Crystal record: ZnHg3Se4 (Cm)

This crystal was built from ZnSe (P63mc) by replacing 75% of the Zn by Hg in an ordered pattern.

Method
We optimised the atoms and lattice with plane-wave r2SCAN in our DFT code, keeping the symmetry. We then ran the hybrid HSE06 (VASP) on the result. For comparison we relaxed it with PBEsol (our DFT code).

Computing times, on virtual CPUs of a shared AMD EPYC server
Method | k-points | One run
r2SCAN (our DFT code) | 7×7×7 | 2.6 min on 2 CPUs
r2SCAN (VASP) | 7×7×7 | not given
PBEsol (our DFT code) | 7×7×7 | 3.1 min on 1 CPU
HSE06 (VASP) | 4×4×4 | not given
One run is the wall time to compute the 8-atom cell from scratch, at fixed geometry with those k-points, plus any analysis of its bands, orbitals and charges, which differs between methods.

Spin-orbit coupling is left out of the properties listed below, though the crystal holds Hg.

Properties
Property | Method and value
Band gap (eV) | r2SCAN gives 0.00, HSE06 gives 0.35, PBEsol gives 0.00
Formation energy (eV/atom) | r2SCAN gives −0.381, PBEsol gives −0.302
Volume per atom (Å³) | r2SCAN gives 27.69, PBEsol gives 27.09
Bulk modulus (GPa) | PBEsol gives 52
Shear modulus (GPa) | PBEsol gives 16
Debye temperature from elasticity (K) | PBEsol gives 163

It has no band gap in r2SCAN.

Stability
At 0 K, r2SCAN finds no imaginary vibration at the zone centre. Its r2SCAN energy of mixing from ZnSe and HgSe in the P63mc structure is +18 meV/atom.

Structure
data_ZnHg3Se4
_symmetry_space_group_name_H-M 'Cm'
_symmetry_Int_Tables_number 8
_cell_length_a 15.859
_cell_length_b 4.259
_cell_length_c 7.397
_cell_angle_alpha 90
_cell_angle_beta 117.53
_cell_angle_gamma 90
loop_
_atom_site_label
_atom_site_fract_x
_atom_site_fract_y
_atom_site_fract_z
Zn1 0.0036 0 0.3412
Hg1 0.4997 0 0.8217
Hg2 0.7419 0 0.4101
Hg3 0.2671 0 0.9395
Se1 0.1796 0 0.5261
Se2 0.6892 0 0.0166
Se3 0.9347 0 0.5802
Se4 0.4543 0 0.1347

Zn has 4 Se at 2.47 to 2.53 Å; Hg has 4 Se at 2.63 to 2.72 Å.